Relaxed structures: WNb2

Biaxial strain was applied to WNb2 in the (0001) plane. Positive strain is tensile. Indices refer to the conventional cell of the ordered crystal (P-3m1). On the cubic axes of the simpler crystal in which Nb and W aren't told apart, (0001) is of the type {111}. The atoms and the rest of the lattice relaxed, so that the only stress is the imposed one.

WNb2 (P-3m1), relaxed in PBE:
{"group": "P-3m1", "cell": {"a": 4.601, "c": 2.832}, "sites": [["Nb", "2d", "1/3", "2/3", 0.1661], ["W", "1b", 0, 0, 0.5]]}

WNb2 (P-3m1), -0.5% biaxial strain in the (0001) plane, relaxed in PBE:
{"group": "P-3m1", "cell": {"a": 4.578, "c": 2.853}, "sites": [["Nb", "2d", "1/3", "2/3", 0.1666], ["W", "1b", 0, 0, 0.5]]}

WNb2 (P-3m1), +0.5% biaxial strain in the (0001) plane, relaxed in PBE:
{"group": "P-3m1", "cell": {"a": 4.624, "c": 2.809}, "sites": [["Nb", "2d", "1/3", "2/3", 0.1656], ["W", "1b", 0, 0, 0.5]]}

WNb2 (P-3m1), +1% biaxial strain in the (0001) plane, relaxed in PBE:
{"group": "P-3m1", "cell": {"a": 4.647, "c": 2.79}, "sites": [["Nb", "2d", "1/3", "2/3", 0.1655], ["W", "1b", 0, 0, 0.5]]}

WNb2 (P-3m1), +1% biaxial strain in the (0001) plane, other dimensions held, relaxed in PBE:
{"group": "P-3m1", "cell": {"a": 4.647, "c": 2.832}, "sites": [["Nb", "2d", "1/3", "2/3", 0.1668], ["W", "1b", 0, 0, 0.5]]}
